Relaxed structures: InAuO

Hydrostatic pressure was applied to InAuO. The atoms and the lattice relaxed at each pressure.

InAuO (P-42m), unstable to distortion according to a learned potential, relaxed in PBEsol (doubtful):
{"group": "P-42m", "cell": {"a": 5.008, "c": 9.402}, "sites": [["Au", "4n", 0.2476, 0.2476, 0.8929], ["In", "4n", 0.2303, 0.2303, 0.3855], ["O", "1b", 0.5, 0.5, 0.5], ["O", "1d", 0.5, 0.5, 0], ["O", "2g", 0, 0, 0.2116]]}

InAuO (P-42m), at 2 GPa, relaxed in PBEsol:
{"group": "P-42m", "cell": {"a": 4.992, "c": 9.204}, "sites": [["Au", "4n", 0.2487, 0.2487, 0.8912], ["In", "4n", 0.2309, 0.2309, 0.3855], ["O", "1b", 0.5, 0.5, 0.5], ["O", "1d", 0.5, 0.5, 0], ["O", "2g", 0, 0, 0.2132]]}

InAuO (P-42m), at 4 GPa, relaxed in PBEsol:
{"group": "P-42m", "cell": {"a": 4.984, "c": 9.009}, "sites": [["Au", "4n", 0.2497, 0.2497, 0.8898], ["In", "4n", 0.2316, 0.2316, 0.3853], ["O", "1b", 0.5, 0.5, 0.5], ["O", "1d", 0.5, 0.5, 0], ["O", "2g", 0, 0, 0.2143]]}

InAuO (P-42m), at 6 GPa, relaxed in PBEsol (doubtful):
{"group": "P-42m", "cell": {"a": 5.012, "c": 8.707}, "sites": [["Au", "4n", 0.2506, 0.2506, 0.8888], ["In", "4n", 0.2322, 0.2322, 0.3856], ["O", "1b", 0.5, 0.5, 0.5], ["O", "1d", 0.5, 0.5, 0], ["O", "2g", 0, 0, 0.214]]}
